Computed properties of Be2SnZn2Te5 (Imm2)

Be2SnZn2Te5 was derived from Cd2SnZn2Te5 (Imm2; itself made from PbCd4Te5 by substitution) by replacing Cd by Be.

How was it computed?
The geometry is from r2SCAN (our DFT code, 500 eV cutoff) under symmetry constraints. Single-point runs followed with the hybrid HSE06 (our DFT code). Values from PBEsol (our DFT code) follow a separate relaxation.

Computing times, on virtual CPUs of a shared AMD EPYC server
Method | k-points | One run
r2SCAN (our DFT code) | 5×5×5 | 1.9 min on 1 CPU
PBEsol (our DFT code) | 5×5×5 | 55 s on 1 CPU
TASK (VASP) | 5×5×5 | not given
HSE06 (our DFT code) | 3×3×3 | 55 s on 2 CPUs
DSH (our DFT code) | 3×3×3 | 70 s on 2 CPUs
One run is the wall time to compute the 10-atom cell from scratch, at fixed geometry with those k-points, plus any analysis of its bands, orbitals and charges, which differs between methods. One run of DSH (our DFT code) leaves out the run for its permittivity.

Spin-orbit coupling is left out of the properties listed below, though the crystal holds Te.

Where are the atoms?
The crystal is orthorhombic, Imm2 (No. 44), with a = 4.191 Å, b = 23.452 Å, c = 5.750 Å. Its sites are Zn 4d (0, 0.3840, 0.998); Be 4d (0, 0.2113, 0.987); Sn 2a (0, 0, 0.969); Te 4d (0, 0.1235, 0.765), 4d (0, 0.2930, 0.722), 2b (1/2, 0, 0.335). Be has 4 Te at 2.42 to 2.50 Å; Zn has 4 Te at 2.61 to 2.88 Å; Sn has 4 Te at 2.97 to 3.13 Å.

What does the calculation predict?
Property | Method and value
Band gap (eV) | r2SCAN gives 0.86, HSE06 gives 1.08, PBEsol gives 0.45
Formation energy (eV/atom) | r2SCAN gives −0.362, PBEsol gives −0.250
Volume per atom (Å³) | r2SCAN gives 28.26, PBEsol gives 27.28
Harmonic-mean electron mass (m_e) | r2SCAN gives 0.549, PBEsol gives 0.508
Harmonic-mean hole mass (m_e) | PBEsol gives 0.70
Highest TO phonon at Γ (cm⁻¹) | r2SCAN gives 477, PBEsol gives 489

In r2SCAN the gap is indirect; the valence edge is mainly Te p and Sn s; the conduction edge is mainly Sn p and Te p. TASK in the program VASP disagrees on the band gap, giving 1.44 eV.

What is known of its stability?
At 0 K, r2SCAN finds a vibration that is very soft or unstable.